Relaxed structures: CdHg3ZnTe5

In CdHg3ZnTe5, every Cd atom was replaced by Mg, Sn or Pb. Each began in the structure of CdHg3ZnTe5, and the atoms and the lattice relaxed within its symmetry.

CdHg3ZnTe5 (R3m), relaxed in optB86b-vdW+U (VASP):
{"group": "R3m", "cell": {"a": 4.585, "c": 56.176}, "sites": [["Cd", "3a", 0, 0, 0.2028], ["Hg", "3a", 0, 0, 0.3994], ["Hg", "3a", 0, 0, 0.8012], ["Hg", "3a", 0, 0, 0.9976], ["Te", "3a", 0, 0, 0.048], ["Te", "3a", 0, 0, 0.2534], ["Te", "3a", 0, 0, 0.4499], ["Te", "3a", 0, 0, 0.6464], ["Te", "3a", 0, 0, 0.8518], ["Zn", "3a", 0, 0, 0.5995]]}

CdHg3ZnTe5 (R3m), relaxed in r2SCAN+SOC (our DFT code):
{"group": "R3m", "cell": {"a": 4.573, "c": 56.06}, "sites": [["Cd", "3a", 0, 0, 0.7976], ["Hg", "3a", 0, 0, 0.002], ["Hg", "3a", 0, 0, 0.1992], ["Hg", "3a", 0, 0, 0.6006], ["Te", "3a", 0, 0, 0.1487], ["Te", "3a", 0, 0, 0.3529], ["Te", "3a", 0, 0, 0.5502], ["Te", "3a", 0, 0, 0.7469], ["Te", "3a", 0, 0, 0.9517], ["Zn", "3a", 0, 0, 0.4001]]}

CdHg3ZnTe5 (R3m), relaxed in PBE0 (our DFT code):
{"group": "R3m", "cell": {"a": 4.578, "c": 56.118}, "sites": [["Cd", "3a", 0, 0, 0.7978], ["Hg", "3a", 0, 0, 0.0019], ["Hg", "3a", 0, 0, 0.1992], ["Hg", "3a", 0, 0, 0.6006], ["Te", "3a", 0, 0, 0.1487], ["Te", "3a", 0, 0, 0.3528], ["Te", "3a", 0, 0, 0.5502], ["Te", "3a", 0, 0, 0.7471], ["Te", "3a", 0, 0, 0.9515], ["Zn", "3a", 0, 0, 0.4002]]}

MgHg3ZnTe5 (R3m), relaxed in PBEsol (our DFT code):
{"group": "R3m", "cell": {"a": 4.538, "c": 55.421}, "sites": [["Hg", "3a", 0, 0, 0.3995], ["Hg", "3a", 0, 0, 0.8014], ["Hg", "3a", 0, 0, 0.9977], ["Mg", "3a", 0, 0, 0.202], ["Te", "3a", 0, 0, 0.0483], ["Te", "3a", 0, 0, 0.2526], ["Te", "3a", 0, 0, 0.4502], ["Te", "3a", 0, 0, 0.6467], ["Te", "3a", 0, 0, 0.8523], ["Zn", "3a", 0, 0, 0.5993]]}

MgHg3ZnTe5 (R3m), relaxed in SOGGA11 (VASP):
{"group": "R3m", "cell": {"a": 4.691, "c": 57.58}, "sites": [["Hg", "3a", 0, 0, 0.0023], ["Hg", "3a", 0, 0, 0.1983], ["Hg", "3a", 0, 0, 0.6003], ["Mg", "3a", 0, 0, 0.7979], ["Te", "3a", 0, 0, 0.1474], ["Te", "3a", 0, 0, 0.3536], ["Te", "3a", 0, 0, 0.5497], ["Te", "3a", 0, 0, 0.748], ["Te", "3a", 0, 0, 0.9517], ["Zn", "3a", 0, 0, 0.4008]]}

MgHg3ZnTe5 (R3m), relaxed in r2SCAN+SOC (our DFT code):
{"group": "R3m", "cell": {"a": 4.564, "c": 55.798}, "sites": [["Hg", "3a", 0, 0, 0.3996], ["Hg", "3a", 0, 0, 0.8015], ["Hg", "3a", 0, 0, 0.9978], ["Mg", "3a", 0, 0, 0.2019], ["Te", "3a", 0, 0, 0.0484], ["Te", "3a", 0, 0, 0.2523], ["Te", "3a", 0, 0, 0.4502], ["Te", "3a", 0, 0, 0.6468], ["Te", "3a", 0, 0, 0.8523], ["Zn", "3a", 0, 0, 0.5993]]}

MgHg3ZnTe5 (R3m), relaxed in PBE0 (our DFT code):
{"group": "R3m", "cell": {"a": 4.569, "c": 55.883}, "sites": [["Hg", "3a", 0, 0, 0.0021], ["Hg", "3a", 0, 0, 0.1986], ["Hg", "3a", 0, 0, 0.6004], ["Mg", "3a", 0, 0, 0.7982], ["Te", "3a", 0, 0, 0.1478], ["Te", "3a", 0, 0, 0.3531], ["Te", "3a", 0, 0, 0.5497], ["Te", "3a", 0, 0, 0.7479], ["Te", "3a", 0, 0, 0.9515], ["Zn", "3a", 0, 0, 0.4007]]}

MgHg3ZnTe5 (R3m), relaxed in HSE06 (our DFT code):
{"group": "R3m", "cell": {"a": 4.573, "c": 55.911}, "sites": [["Hg", "3a", 0, 0, 0.0021], ["Hg", "3a", 0, 0, 0.1986], ["Hg", "3a", 0, 0, 0.6004], ["Mg", "3a", 0, 0, 0.7982], ["Te", "3a", 0, 0, 0.1477], ["Te", "3a", 0, 0, 0.3531], ["Te", "3a", 0, 0, 0.5497], ["Te", "3a", 0, 0, 0.748], ["Te", "3a", 0, 0, 0.9515], ["Zn", "3a", 0, 0, 0.4007]]}

MgHg3ZnTe5 (R3m), relaxed in LDA (CP2K):
{"group": "R3m", "cell": {"a": 4.512, "c": 55.17}, "sites": [["Hg", "3a", 0, 0, 0.3995], ["Hg", "3a", 0, 0, 0.8013], ["Hg", "3a", 0, 0, 0.9977], ["Mg", "3a", 0, 0, 0.2023], ["Te", "3a", 0, 0, 0.0482], ["Te", "3a", 0, 0, 0.2528], ["Te", "3a", 0, 0, 0.4501], ["Te", "3a", 0, 0, 0.6466], ["Te", "3a", 0, 0, 0.8522], ["Zn", "3a", 0, 0, 0.5993]]}

SnHg3ZnTe5 (R3m), unstable to distortion according to a learned potential, relaxed in PBEsol (our DFT code):
{"group": "R3m", "cell": {"a": 4.538, "c": 58.713}, "sites": [["Hg", "3a", 0, 0, 0.0002], ["Hg", "3a", 0, 0, 0.2044], ["Hg", "3a", 0, 0, 0.6022], ["Sn", "3a", 0, 0, 0.7968], ["Te", "3a", 0, 0, 0.1556], ["Te", "3a", 0, 0, 0.3497], ["Te", "3a", 0, 0, 0.5538], ["Te", "3a", 0, 0, 0.7406], ["Te", "3a", 0, 0, 0.9519], ["Zn", "3a", 0, 0, 0.3948]]}

SnHg3ZnTe5 (R3m), unstable to distortion according to a learned potential, relaxed in SOGGA11 (VASP):
{"group": "R3m", "cell": {"a": 4.71, "c": 60.791}, "sites": [["Hg", "3a", 0, 0, 0.0007], ["Hg", "3a", 0, 0, 0.2042], ["Hg", "3a", 0, 0, 0.6024], ["Sn", "3a", 0, 0, 0.7971], ["Te", "3a", 0, 0, 0.1545], ["Te", "3a", 0, 0, 0.3499], ["Te", "3a", 0, 0, 0.5533], ["Te", "3a", 0, 0, 0.7413], ["Te", "3a", 0, 0, 0.9517], ["Zn", "3a", 0, 0, 0.395]]}

SnHg3ZnTe5 (R3m), unstable to distortion according to a learned potential, relaxed in r2SCAN+SOC (our DFT code):
{"group": "R3m", "cell": {"a": 4.562, "c": 59.462}, "sites": [["Hg", "3a", 0, 0, 0], ["Hg", "3a", 0, 0, 0.205], ["Hg", "3a", 0, 0, 0.6023], ["Sn", "3a", 0, 0, 0.7972], ["Te", "3a", 0, 0, 0.1561], ["Te", "3a", 0, 0, 0.3492], ["Te", "3a", 0, 0, 0.554], ["Te", "3a", 0, 0, 0.7401], ["Te", "3a", 0, 0, 0.9518], ["Zn", "3a", 0, 0, 0.3943]]}

SnHg3ZnTe5 (R3m), unstable to distortion according to a learned potential, relaxed in PBE0 (our DFT code):
{"group": "R3m", "cell": {"a": 4.572, "c": 59.512}, "sites": [["Hg", "3a", 0, 0, 0.3976], ["Hg", "3a", 0, 0, 0.795], ["Hg", "3a", 0, 0, 0.9999], ["Sn", "3a", 0, 0, 0.2026], ["Te", "3a", 0, 0, 0.0484], ["Te", "3a", 0, 0, 0.2597], ["Te", "3a", 0, 0, 0.4461], ["Te", "3a", 0, 0, 0.651], ["Te", "3a", 0, 0, 0.844], ["Zn", "3a", 0, 0, 0.6056]]}

SnHg3ZnTe5 (R3m), unstable to distortion according to a learned potential, relaxed in HSE06 (our DFT code):
{"group": "R3m", "cell": {"a": 4.578, "c": 59.494}, "sites": [["Hg", "3a", 0, 0, 0.3976], ["Hg", "3a", 0, 0, 0.7951], ["Hg", "3a", 0, 0, 0.9999], ["Sn", "3a", 0, 0, 0.2026], ["Te", "3a", 0, 0, 0.0484], ["Te", "3a", 0, 0, 0.2596], ["Te", "3a", 0, 0, 0.4462], ["Te", "3a", 0, 0, 0.651], ["Te", "3a", 0, 0, 0.8441], ["Zn", "3a", 0, 0, 0.6056]]}

SnHg3ZnTe5 (R3m), unstable to distortion according to a learned potential, relaxed in LDA (CP2K):
{"group": "R3m", "cell": {"a": 4.508, "c": 58.376}, "sites": [["Hg", "3a", 0, 0, 0.3979], ["Hg", "3a", 0, 0, 0.7958], ["Hg", "3a", 0, 0, 0.9997], ["Sn", "3a", 0, 0, 0.2034], ["Te", "3a", 0, 0, 0.048], ["Te", "3a", 0, 0, 0.2593], ["Te", "3a", 0, 0, 0.4462], ["Te", "3a", 0, 0, 0.65], ["Te", "3a", 0, 0, 0.8446], ["Zn", "3a", 0, 0, 0.605]]}

PbHg3ZnTe5 (R3m), unstable to distortion according to a learned potential, relaxed in PBEsol (our DFT code):
{"group": "R3m", "cell": {"a": 4.553, "c": 58.784}, "sites": [["Hg", "3a", 0, 0, 0.3976], ["Hg", "3a", 0, 0, 0.7951], ["Hg", "3a", 0, 0, 0.9999], ["Pb", "3a", 0, 0, 0.2034], ["Te", "3a", 0, 0, 0.0481], ["Te", "3a", 0, 0, 0.2599], ["Te", "3a", 0, 0, 0.446], ["Te", "3a", 0, 0, 0.6506], ["Te", "3a", 0, 0, 0.8437], ["Zn", "3a", 0, 0, 0.6056]]}

PbHg3ZnTe5 (R3m), unstable to distortion according to a learned potential, relaxed in optB86b-vdW+U (VASP):
{"group": "R3m", "cell": {"a": 4.596, "c": 59.326}, "sites": [["Hg", "3a", 0, 0, 0.0004], ["Hg", "3a", 0, 0, 0.2046], ["Hg", "3a", 0, 0, 0.6024], ["Pb", "3a", 0, 0, 0.7962], ["Te", "3a", 0, 0, 0.1558], ["Te", "3a", 0, 0, 0.3499], ["Te", "3a", 0, 0, 0.554], ["Te", "3a", 0, 0, 0.74], ["Te", "3a", 0, 0, 0.9521], ["Zn", "3a", 0, 0, 0.3947]]}

PbHg3ZnTe5 (R3m), unstable to distortion according to a learned potential, relaxed in SOGGA11 (VASP):
{"group": "R3m", "cell": {"a": 4.732, "c": 60.994}, "sites": [["Hg", "3a", 0, 0, 0.0005], ["Hg", "3a", 0, 0, 0.2047], ["Hg", "3a", 0, 0, 0.6024], ["Pb", "3a", 0, 0, 0.7971], ["Te", "3a", 0, 0, 0.1555], ["Te", "3a", 0, 0, 0.3496], ["Te", "3a", 0, 0, 0.5535], ["Te", "3a", 0, 0, 0.7406], ["Te", "3a", 0, 0, 0.9516], ["Zn", "3a", 0, 0, 0.3946]]}

PbHg3ZnTe5 (R3m), unstable to distortion according to a learned potential, relaxed in r2SCAN+SOC (our DFT code):
{"group": "R3m", "cell": {"a": 4.579, "c": 59.444}, "sites": [["Hg", "3a", 0, 0, 0], ["Hg", "3a", 0, 0, 0.3975], ["Hg", "3a", 0, 0, 0.7947], ["Pb", "3a", 0, 0, 0.2031], ["Te", "3a", 0, 0, 0.0483], ["Te", "3a", 0, 0, 0.2602], ["Te", "3a", 0, 0, 0.4458], ["Te", "3a", 0, 0, 0.651], ["Te", "3a", 0, 0, 0.8433], ["Zn", "3a", 0, 0, 0.606]]}

PbHg3ZnTe5 (R3m), unstable to distortion according to a learned potential, relaxed in PBE0 (our DFT code):
{"group": "R3m", "cell": {"a": 4.59, "c": 59.479}, "sites": [["Hg", "3a", 0, 0, 0], ["Hg", "3a", 0, 0, 0.3975], ["Hg", "3a", 0, 0, 0.7947], ["Pb", "3a", 0, 0, 0.2028], ["Te", "3a", 0, 0, 0.0484], ["Te", "3a", 0, 0, 0.26], ["Te", "3a", 0, 0, 0.446], ["Te", "3a", 0, 0, 0.6512], ["Te", "3a", 0, 0, 0.8435], ["Zn", "3a", 0, 0, 0.6059]]}

PbHg3ZnTe5 (R3m), unstable to distortion according to a learned potential, relaxed in HSE06 (our DFT code):
{"group": "R3m", "cell": {"a": 4.595, "c": 59.479}, "sites": [["Hg", "3a", 0, 0, 0], ["Hg", "3a", 0, 0, 0.3975], ["Hg", "3a", 0, 0, 0.7947], ["Pb", "3a", 0, 0, 0.2029], ["Te", "3a", 0, 0, 0.0484], ["Te", "3a", 0, 0, 0.2599], ["Te", "3a", 0, 0, 0.446], ["Te", "3a", 0, 0, 0.6512], ["Te", "3a", 0, 0, 0.8435], ["Zn", "3a", 0, 0, 0.6058]]}

PbHg3ZnTe5 (R3m), unstable to distortion according to a learned potential, relaxed in LDA (CP2K):
{"group": "R3m", "cell": {"a": 4.518, "c": 58.359}, "sites": [["Hg", "3a", 0, 0, 0.3978], ["Hg", "3a", 0, 0, 0.7956], ["Hg", "3a", 0, 0, 0.9997], ["Pb", "3a", 0, 0, 0.2035], ["Te", "3a", 0, 0, 0.048], ["Te", "3a", 0, 0, 0.2596], ["Te", "3a", 0, 0, 0.4462], ["Te", "3a", 0, 0, 0.6502], ["Te", "3a", 0, 0, 0.8442], ["Zn", "3a", 0, 0, 0.6052]]}

PbHg3ZnTe5 (R3m), held on the lattice of CdHg3ZnTe5, relaxed in r2SCAN (our DFT code):
{"group": "R3m", "cell": {"a": 4.582, "c": 56.19}, "sites": [["Hg", "3a", 0, 0, 0.3969], ["Hg", "3a", 0, 0, 0.7944], ["Hg", "3a", 0, 0, 0.9989], ["Pb", "3a", 0, 0, 0.2039], ["Te", "3a", 0, 0, 0.0487], ["Te", "3a", 0, 0, 0.2607], ["Te", "3a", 0, 0, 0.4467], ["Te", "3a", 0, 0, 0.6509], ["Te", "3a", 0, 0, 0.8444], ["Zn", "3a", 0, 0, 0.6046]]}

PbHg3ZnTe5 (R3m), held on the lattice of CdHg3ZnTe5, relaxed in PBEsol (our DFT code):
{"group": "R3m", "cell": {"a": 4.541, "c": 55.604}, "sites": [["Hg", "3a", 0, 0, 0.3969], ["Hg", "3a", 0, 0, 0.7946], ["Hg", "3a", 0, 0, 0.9988], ["Pb", "3a", 0, 0, 0.2041], ["Te", "3a", 0, 0, 0.0486], ["Te", "3a", 0, 0, 0.2608], ["Te", "3a", 0, 0, 0.4467], ["Te", "3a", 0, 0, 0.6507], ["Te", "3a", 0, 0, 0.8446], ["Zn", "3a", 0, 0, 0.6042]]}

PbHg3ZnTe5 (R3m), held on the lattice of CdHg3ZnTe5, relaxed in SOGGA11 (VASP):
{"group": "R3m", "cell": {"a": 4.711, "c": 57.862}, "sites": [["Hg", "3a", 0, 0, 0.0009], ["Hg", "3a", 0, 0, 0.2051], ["Hg", "3a", 0, 0, 0.6028], ["Pb", "3a", 0, 0, 0.7968], ["Te", "3a", 0, 0, 0.1553], ["Te", "3a", 0, 0, 0.3492], ["Te", "3a", 0, 0, 0.5531], ["Te", "3a", 0, 0, 0.7403], ["Te", "3a", 0, 0, 0.9512], ["Zn", "3a", 0, 0, 0.3953]]}

PbHg3ZnTe5 (R3m), held on the lattice of CdHg3ZnTe5, relaxed in r2SCAN+SOC (our DFT code):
{"group": "R3m", "cell": {"a": 4.573, "c": 56.06}, "sites": [["Hg", "3a", 0, 0, 0.001], ["Hg", "3a", 0, 0, 0.2058], ["Hg", "3a", 0, 0, 0.6032], ["Pb", "3a", 0, 0, 0.7962], ["Te", "3a", 0, 0, 0.1558], ["Te", "3a", 0, 0, 0.3488], ["Te", "3a", 0, 0, 0.5534], ["Te", "3a", 0, 0, 0.7392], ["Te", "3a", 0, 0, 0.9512], ["Zn", "3a", 0, 0, 0.3953]]}

PbHg3ZnTe5 (R3m), held on the lattice of CdHg3ZnTe5, relaxed in PBE0 (our DFT code):
{"group": "R3m", "cell": {"a": 4.578, "c": 56.117}, "sites": [["Hg", "3a", 0, 0, 0.3969], ["Hg", "3a", 0, 0, 0.7943], ["Hg", "3a", 0, 0, 0.999], ["Pb", "3a", 0, 0, 0.2035], ["Te", "3a", 0, 0, 0.0488], ["Te", "3a", 0, 0, 0.2606], ["Te", "3a", 0, 0, 0.4467], ["Te", "3a", 0, 0, 0.6512], ["Te", "3a", 0, 0, 0.8443], ["Zn", "3a", 0, 0, 0.6047]]}

PbHg3ZnTe5 (R3m), held on the lattice of CdHg3ZnTe5, relaxed in HSE06 (our DFT code):
{"group": "R3m", "cell": {"a": 4.583, "c": 56.15}, "sites": [["Hg", "3a", 0, 0, 0.3969], ["Hg", "3a", 0, 0, 0.7943], ["Hg", "3a", 0, 0, 0.9991], ["Pb", "3a", 0, 0, 0.2035], ["Te", "3a", 0, 0, 0.0488], ["Te", "3a", 0, 0, 0.2605], ["Te", "3a", 0, 0, 0.4467], ["Te", "3a", 0, 0, 0.6512], ["Te", "3a", 0, 0, 0.8443], ["Zn", "3a", 0, 0, 0.6047]]}

PbHg3ZnTe5 (R3m), held on the lattice of CdHg3ZnTe5, relaxed in LDA (CP2K):
{"group": "R3m", "cell": {"a": 4.513, "c": 55.312}, "sites": [["Hg", "3a", 0, 0, 0.0013], ["Hg", "3a", 0, 0, 0.2048], ["Hg", "3a", 0, 0, 0.6029], ["Pb", "3a", 0, 0, 0.7959], ["Te", "3a", 0, 0, 0.1548], ["Te", "3a", 0, 0, 0.3498], ["Te", "3a", 0, 0, 0.5531], ["Te", "3a", 0, 0, 0.7396], ["Te", "3a", 0, 0, 0.9516], ["Zn", "3a", 0, 0, 0.3963]]}
